Relaxed structures: TaMoN

In TaMoN, one Ta atom in 8 was replaced by Sc or Cd. All runs used one cell of 24 atoms, in which the atoms and the lattice relaxed.

TaMoN (P4/nmm), relaxed in HSE12s:
{"group": "P4/nmm", "origin": 2, "cell": {"a": 3.061, "c": 7.751}, "sites": [["Mo", "2c", 0.25, 0.25, 0.5963], ["N", "2c", 0.25, 0.25, 0.8762], ["Ta", "2c", 0.25, 0.25, 0.1662]]}

Sc substituting for Ta in TaMoN (P4/nmm), 1 in 8, relaxed in r2SCAN:
{"group": "I4mm", "cell": {"a": 6.174, "c": 15.589}, "sites": [["Mo", "2a", 0, 0, 0.2974], ["Mo", "2a", 0, 0, 0.7963], ["Mo", "4b", 0, 0.5, 0.2982], ["Mo", "8c", 0.2493, 0.2493, 0.703], ["N", "2a", 0, 0, 0.4376], ["N", "2a", 0, 0, 0.9341], ["N", "4b", 0, 0.5, 0.4387], ["N", "8c", 0.2453, 0.2453, 0.5619], ["Sc", "2a", 0, 0, 0.0764], ["Ta", "2a", 0, 0, 0.5833], ["Ta", "4b", 0, 0.5, 0.085], ["Ta", "8c", 0.25, 0.25, 0.918]]}

Sc substituting for Ta in TaMoN (P4/nmm), 1 in 8, relaxed in PBEsol:
{"group": "I4mm", "cell": {"a": 6.15, "c": 15.45}, "sites": [["Mo", "2a", 0, 0, 0.2974], ["Mo", "2a", 0, 0, 0.7962], ["Mo", "4b", 0, 0.5, 0.2979], ["Mo", "8c", 0.2494, 0.2494, 0.703], ["N", "2a", 0, 0, 0.4371], ["N", "2a", 0, 0, 0.9335], ["N", "4b", 0, 0.5, 0.4379], ["N", "8c", 0.2462, 0.2462, 0.5626], ["Sc", "2a", 0, 0, 0.0758], ["Ta", "2a", 0, 0, 0.5823], ["Ta", "4b", 0, 0.5, 0.0835], ["Ta", "8c", 0.2497, 0.2497, 0.9192]]}

Sc substituting for Ta in TaMoN (P4/nmm), 1 in 8, relaxed in r2SCAN+SOC:
{"group": "I4mm", "cell": {"a": 6.172, "c": 15.59}, "sites": [["Mo", "2a", 0, 0, 0.2974], ["Mo", "2a", 0, 0, 0.7964], ["Mo", "4b", 0, 0.5, 0.2983], ["Mo", "8c", 0.2493, 0.2493, 0.7029], ["N", "2a", 0, 0, 0.4377], ["N", "2a", 0, 0, 0.9341], ["N", "4b", 0, 0.5, 0.4388], ["N", "8c", 0.2452, 0.2452, 0.5618], ["Sc", "2a", 0, 0, 0.0764], ["Ta", "2a", 0, 0, 0.5834], ["Ta", "4b", 0, 0.5, 0.085], ["Ta", "8c", 0.25, 0.25, 0.9179]]}

Sc substituting for Ta in TaMoN (P4/nmm), 1 in 8, relaxed in HSE06:
{"group": "I4mm", "cell": {"a": 6.153, "c": 15.503}, "sites": [["Mo", "2a", 0, 0, 0.2971], ["Mo", "2a", 0, 0, 0.7961], ["Mo", "4b", 0, 0.5, 0.298], ["Mo", "8c", 0.2492, 0.2492, 0.7033], ["N", "2a", 0, 0, 0.4372], ["N", "2a", 0, 0, 0.9337], ["N", "4b", 0, 0.5, 0.4383], ["N", "8c", 0.2455, 0.2455, 0.5621], ["Sc", "2a", 0, 0, 0.0761], ["Ta", "2a", 0, 0, 0.5832], ["Ta", "4b", 0, 0.5, 0.0849], ["Ta", "8c", 0.2499, 0.2499, 0.4181]]}

Sc substituting for Ta in TaMoN (P4/nmm), 1 in 8, relaxed in HSE12s:
{"group": "I4mm", "cell": {"a": 6.142, "c": 15.469}, "sites": [["Mo", "2a", 0, 0, 0.297], ["Mo", "2a", 0, 0, 0.796], ["Mo", "4b", 0, 0.5, 0.298], ["Mo", "8c", 0.2491, 0.2491, 0.7034], ["N", "2a", 0, 0, 0.4372], ["N", "2a", 0, 0, 0.9338], ["N", "4b", 0, 0.5, 0.4384], ["N", "8c", 0.2455, 0.2455, 0.5621], ["Sc", "2a", 0, 0, 0.076], ["Ta", "2a", 0, 0, 0.5832], ["Ta", "4b", 0, 0.5, 0.0849], ["Ta", "8c", 0.2499, 0.2499, 0.4181]]}

Cd substituting for Ta in TaMoN (P4/nmm), 1 in 8, relaxed in r2SCAN:
{"group": "I4mm", "cell": {"a": 6.213, "c": 15.555}, "sites": [["Cd", "2a", 0, 0, 0.0939], ["Mo", "2a", 0, 0, 0.2964], ["Mo", "2a", 0, 0, 0.7959], ["Mo", "4b", 0, 0.5, 0.2976], ["Mo", "8c", 0.2471, 0.2471, 0.7024], ["N", "2a", 0, 0, 0.4346], ["N", "2a", 0, 0, 0.9354], ["N", "4b", 0, 0.5, 0.4381], ["N", "8c", 0.2349, 0.2349, 0.5595], ["Ta", "2a", 0, 0, 0.5844], ["Ta", "4b", 0, 0.5, 0.0843], ["Ta", "8c", 0.2474, 0.2474, 0.918]]}

Cd substituting for Ta in TaMoN (P4/nmm), 1 in 8, relaxed in PBEsol:
{"group": "I4mm", "cell": {"a": 6.191, "c": 15.41}, "sites": [["Cd", "2a", 0, 0, 0.0945], ["Mo", "2a", 0, 0, 0.2965], ["Mo", "2a", 0, 0, 0.7958], ["Mo", "4b", 0, 0.5, 0.2972], ["Mo", "8c", 0.2472, 0.2472, 0.7023], ["N", "2a", 0, 0, 0.4347], ["N", "2a", 0, 0, 0.9348], ["N", "4b", 0, 0.5, 0.437], ["N", "8c", 0.2361, 0.2361, 0.5602], ["Ta", "2a", 0, 0, 0.5841], ["Ta", "4b", 0, 0.5, 0.0825], ["Ta", "8c", 0.2481, 0.2481, 0.919]]}

Cd substituting for Ta in TaMoN (P4/nmm), 1 in 8, relaxed in r2SCAN+SOC:
{"group": "I4mm", "cell": {"a": 6.212, "c": 15.554}, "sites": [["Cd", "2a", 0, 0, 0.0939], ["Mo", "2a", 0, 0, 0.2965], ["Mo", "2a", 0, 0, 0.796], ["Mo", "4b", 0, 0.5, 0.2977], ["Mo", "8c", 0.2471, 0.2471, 0.7024], ["N", "2a", 0, 0, 0.4346], ["N", "2a", 0, 0, 0.9355], ["N", "4b", 0, 0.5, 0.4382], ["N", "8c", 0.2348, 0.2348, 0.5594], ["Ta", "2a", 0, 0, 0.5845], ["Ta", "4b", 0, 0.5, 0.0843], ["Ta", "8c", 0.2474, 0.2474, 0.918]]}

Cd substituting for Ta in TaMoN (P4/nmm), 1 in 8, relaxed in HSE06:
{"group": "I4mm", "cell": {"a": 6.191, "c": 15.479}, "sites": [["Cd", "2a", 0, 0, 0.0938], ["Mo", "2a", 0, 0, 0.2961], ["Mo", "2a", 0, 0, 0.7956], ["Mo", "4b", 0, 0.5, 0.2974], ["Mo", "8c", 0.247, 0.247, 0.7027], ["N", "2a", 0, 0, 0.4343], ["N", "2a", 0, 0, 0.9348], ["N", "4b", 0, 0.5, 0.4377], ["N", "8c", 0.2349, 0.2349, 0.5597], ["Ta", "2a", 0, 0, 0.5844], ["Ta", "4b", 0, 0.5, 0.0844], ["Ta", "8c", 0.2471, 0.2471, 0.9181]]}

Cd substituting for Ta in TaMoN (P4/nmm), 1 in 8, relaxed in HSE12s:
{"group": "I4mm", "cell": {"a": 6.18, "c": 15.443}, "sites": [["Cd", "2a", 0, 0, 0.0932], ["Mo", "2a", 0, 0, 0.296], ["Mo", "2a", 0, 0, 0.7955], ["Mo", "4b", 0, 0.5, 0.2973], ["Mo", "8c", 0.247, 0.247, 0.7028], ["N", "2a", 0, 0, 0.4344], ["N", "2a", 0, 0, 0.9347], ["N", "4b", 0, 0.5, 0.4378], ["N", "8c", 0.2351, 0.2351, 0.5598], ["Ta", "2a", 0, 0, 0.5843], ["Ta", "4b", 0, 0.5, 0.0844], ["Ta", "8c", 0.2474, 0.2474, 0.9182]]}
